Sr2AuIn3 (Cm)

The starting structure is a calculated one from the Alexandria database (agm005810463).

Method
Our DFT code relaxed the cell in r2SCAN, with our DFT code's soft PAW datasets, plane waves to 500 eV, Gaussian smearing of 0.1 eV. A copy was also relaxed with the hybrid HSE06 (our DFT code).

Computing times, on virtual CPUs of a shared AMD EPYC server
Method | k-points | One run
r2SCAN (our DFT code) | 8×8×6 | 2.2 min on 1 CPU
TM (VASP) | 8×8×6 | not given
r2SCAN+SOC (our DFT code) | 8×8×6 | 3.2 min on 2 CPUs
HSE06 (our DFT code) | 7×7×5 | 91 s on 6 CPUs
HISS (our DFT code) | 7×7×5 | 77 s on 6 CPUs
One run is the wall time to compute the 6-atom cell from scratch, at fixed geometry with those k-points, plus any analysis of its bands, orbitals and charges, which differs between methods.

The plasma energy is the unscreened one, from the bands' slopes on the Fermi surface, which was sampled on a fine grid of its own, and not on the k-mesh. It is not the plasmon's energy, which is shifted by transitions between bands. Among metals that have been measured, Drude fits to optical data mostly come within 10% of such values for simple and noble metals. They are up to about 40% lower for transition metals and their compounds, and lower still for strongly correlated ones. The mean over directions is a root mean square. Spin-orbit coupling can matter with Au: in tests on metals with 5d elements, it lowered the plasma energy by 5% typically and 17% at most. The resistivity is only the part that phonons cause in a perfect, ordered crystal, by the Boltzmann equation with harmonic phonons and no thermal expansion. In tests, half of 74 compounds measured 1.1 to 2 times r2SCAN's value, or 1.2 to 2.1 times PBEsol's, in part from their defects. A quarter measured more, carbides often several times as much, and a few about a third less than was computed. Spin-orbit coupling is left out, and can matter with Au: in tests with Ta, W, Re, Ir and Pt, leaving it out put the resistivity 4 to 36% low. The mean over directions is the inverse of the mean conductivity, and is near a polycrystal's value. HSE06 tends to make a metal's bands too wide and its moments too large, so a GGA is often nearer to measurement.

Structure
Monoclinic, Cm (No. 8), with a = 11.614 Å, b = 4.915 Å, c = 7.949 Å, β = 131.9°
Sr 2a (0.9999, 0, 0.000), 2a (0.9069, 0, 0.402)
In 2a (0.6155, 0, 0.796), 2a (0.3011, 0, 0.998), 2a (0.2793, 0, 0.588)
Au 2a (0.6200, 0, 0.412)

Properties
Method | Formation energy (eV/atom) | Volume per atom (Å³) | Resistivity from phonons at 300 K (mean over directions), in μΩ cm | Drude plasma energy (mean over directions), in eV
r2SCAN | −0.663 | 28.13 | 45.2 | 3.41
HSE06 | −0.590 | 28.37 | n/a | n/a

It has no band gap in r2SCAN. It has none in HSE06 or HISS either.

Stability
At 0 K, r2SCAN finds no imaginary vibration in a supercell of 108 atoms.